Sn7Ge6Si (R3m)

The starting structure is that of Ge (Fd-3m), with 1/2 of the Ge replaced by Sn and 1/14 of the Ge replaced by Si in one ordered arrangement.

Structure relaxed by r2SCAN in the program VASP. Relaxed separately: the machine-learned potential PET-MAD-S 1.6.

Computing times, on virtual CPUs of a shared Intel Xeon server
Method | k-points | One run
r2SCAN (VASP) | 8×8×8 | 5.5 min on 16 CPUs
LAK (VASP) | 8×8×8 | 31 min on 2 CPUs
PET-MAD-S 1.6 | n/a | under 1 s on 1 CPU
One run is the wall time to compute the 14-atom cell from scratch, at fixed geometry with those k-points, plus any analysis of its bands, orbitals and charges, which differs between methods.

The density of states is a broadened average over interpolated bands, and can be 20% or more from the value at the Fermi level itself.

Formation energy (eV/atom): r2SCAN gives 0.068, PET-MAD-S 1.6 gives 0.060
Volume per atom (Å³): r2SCAN gives 28.62, PET-MAD-S 1.6 gives 28.84
Bulk modulus (GPa): PET-MAD-S 1.6 gives 50
Density of states within 0.4 eV of E_F (states/eV per atom): r2SCAN gives 0.07

It has no band gap in r2SCAN.

At 0 K, PET-MAD-S 1.6 finds no imaginary vibration in a supercell of 56 atoms. In r2SCAN it is unstable against its elements.

The crystal is trigonal (R3m). Its primitive cell in extended XYZ format, in Å:
14
Lattice="-2.1612 3.7433 0 2.1612 3.7433 0 -2.1612 -1.2478 -24.7601" pbc="T T T"
Si -2.161 3.743 -8.137
Ge -2.161 3.743 -0.017
Ge 0 4.991 -4.645
Ge -2.161 3.743 -10.549
Ge 0 2.496 -11.274
Ge 0 2.496 -13.741
Ge 0 2.496 -22.314
Sn 0 2.496 -0.909
Sn 0 2.496 -3.754
Sn 0 4.991 -7.303
Sn -2.161 1.248 -14.627
Sn -2.161 1.248 -17.454
Sn -2.161 3.743 -18.6
Sn -2.161 3.743 -21.426